Crystal record: Ba5Fe2Cr3O14 (Cm)

The starting structure is that of Ba5Cr5O14 (C2/m), with the Cr on one of its sites replaced by Fe.

Method
VASP relaxed the atoms and the lattice in PBE+U, with PBE PAW potentials (O, Cr_pv, Fe_pv, Ba_sv_GW), a 520 eV cutoff, Gaussian smearing of 0.05 eV, U = 3.7 eV on Cr d, U = 5.3 eV on Fe d and 5×5×2 k-points along the computed cell's own vectors. r2SCAN was run once at that geometry, with no U, from the same starting spins. Its potential for Cr has the 3p shell in the core. The spins are collinear and spin–orbit coupling is left out, so no moment has an orbital part. An atom's moment is the part within a sphere round it, so the atoms' moments needn't add up to the cell's. In a test, such moments on V to Ni lay typically 0.2 to 0.4 μB from measured ordered moments. In a test, a search of spin orders like the one below ended with antiparallel spins for three in four known antiferromagnets, and with parallel ones for seven in eight ferromagnets.

Computing times, on virtual CPUs of a shared server
Method | k-points | Work | Runs | Total CPU time
PBE+U (VASP) | 5×5×2 | 1 cell of 24 atoms, relaxed | 17 | 23 h
r2SCAN (VASP) | 5×5×2 | 1 cell of 24 atoms, fixed geometry | 1 | 10 h
A total includes any relaxation, mostly from another method's geometry, and further runs for band edges, spin states, other properties or references, whose cells and meshes can differ.

The PBE+U formation energy is against the pure elements, each relaxed by the same method but with no U on Cr or Fe. It includes the fitted corrections of Wang et al. (2021) that the Materials Project uses: −0.687 eV for each O, −1.999 eV for each Cr and −2.256 eV for each Fe. In a test on known compounds, such values lay typically 0.05 eV per atom from measured enthalpies, and over 0.18 in one case of ten. It doesn't show whether the crystal is stable against other compounds.

Structure
The crystal is monoclinic (Cm). Its 24-atom cell in POSCAR format:
Ba5Fe2Cr3O14
1.0
5.0245 -2.9047 -0.0409
5.0245 2.9047 -0.0409
-0.1516 0 12.0464
O Cr Fe Ba
14 3 2 5
Direct
0.3817 0.3817 0.0155
0.707 0.707 0.9854
0.1497 0.1497 0.8087
0.1556 0.6656 0.7964
0.6656 0.1556 0.7964
0.833 0.833 0.2082
0.8405 0.3128 0.1955
0.3128 0.8405 0.1955
0.1492 0.1492 0.3937
0.1509 0.705 0.3989
0.705 0.1509 0.3989
0.8511 0.8511 0.6033
0.8523 0.2949 0.6023
0.2949 0.8523 0.6023
0.9944 0.9944 0.714
0.0008 0.0008 0.2838
0.0011 0.0011 0.499
0.3302 0.3302 0.8714
0.6595 0.6595 0.129
0.9697 0.9697 0.9995
0.331 0.331 0.2243
0.6618 0.6618 0.7758
0.3346 0.3346 0.5852
0.6676 0.6676 0.4169

Spin moments in μB, in the same order of atoms:
PBE+U: 0.21 −0.23 0.04 0.10 0.10 −0.13 −0.10 −0.10 −0.03 −0.06 −0.06 −0.05 −0.04 −0.04 2.25 1.97 2.06 4.13 −4.15 0.00 0.00 −0.01 0.00 0.00
r2SCAN: 0.28 −0.29 0.09 0.15 0.15 −0.14 −0.12 −0.12 −0.01 −0.05 −0.05 0.01 −0.03 −0.03 2.22 1.88 1.95 3.83 −3.89 0.00 0.00 −0.01 0.00 0.00

Results
Property | Method and value
Net spin moment of the 24-atom cell | PBE+U gives 6.00 μB, r2SCAN gives 6.00 μB
Formation energy | PBE+U gives −2.493 eV/atom
Volume | PBE+U gives 14.65 Å³ per atom

In PBE+U the state given has antiparallel spins that don't cancel, and a gap at the computed k-points. Its spins started with sizes of 4 μB on Cr and 5 μB on Fe. The crystal was first relaxed from a start with parallel spins, and two other patterns of signs were then tried at that geometry. The lower lay 5 meV per atom of Cr or Fe below the first state, so it was relaxed in its turn and is the one given. The first had parallel spins, with a net moment of 16.00 μB for this cell. So small a difference leaves the true order open. The relaxation kept the symmetry of the atoms and their starting spins. Any distortions of under 0.02 Å were then averaged out. The crystal started in the space group C2/m and ended in Cm. That change may belong to this one state at 0 K, and need not be seen in a sample.